Crystal record: NbVN (P4/nmm)

This crystal was derived from NbCrN (P4/nmm) by replacing Cr by V.

We optimised the atoms and lattice with plane-wave r2SCAN in VASP, keeping the symmetry. For comparison we relaxed it with PBEsol (VASP) and the machine-learned potential SevenNet-l3i5.

Computing times, on virtual CPUs of a shared Intel Xeon server
Method | k-points | One run
r2SCAN (VASP) | 13×13×6 | not given
r2SCAN (GPAW) | 13×13×6 | 4.5 min on 8 CPUs
PBEsol (VASP) | 13×13×6 | not given
rSCAN (VASP) | 13×13×6 | not given
SevenNet-l3i5 | n/a | under 1 s on 1 CPU
One run is the wall time to compute the 6-atom cell from scratch, at fixed geometry with those k-points, plus any analysis of its bands, orbitals and charges, which differs between methods.

The density of states is a broadened average over interpolated bands, and can be 20% or more from the value at the Fermi level itself.

The crystal is tetragonal (P4/nmm). Its primitive cell in POSCAR format:
NbVN
1.0
3.0682 0 0
0 3.0682 0
0 0 7.426
N V Nb
2 2 2
Direct
0 0.5 0.138
0.5 0 0.862
0 0.5 0.4156
0.5 0 0.5844
0.5 0 0.1726
0 0.5 0.8274

Method | Formation energy (eV/atom) | Volume per atom (Å³) | Bulk modulus (GPa) | Density of states at E_F (states/eV per atom)
r2SCAN | −1.032 | 11.65 | n/a | 0.45
PBEsol | −1.022 | 11.41 | n/a | 0.49
SevenNet-l3i5 | −0.853 | 12.08 | 218 | n/a

It has no band gap in r2SCAN, and the states at the Fermi level are mainly V d and Nb d.

At 0 K, SevenNet-l3i5 finds no imaginary vibration in a supercell of 24 atoms.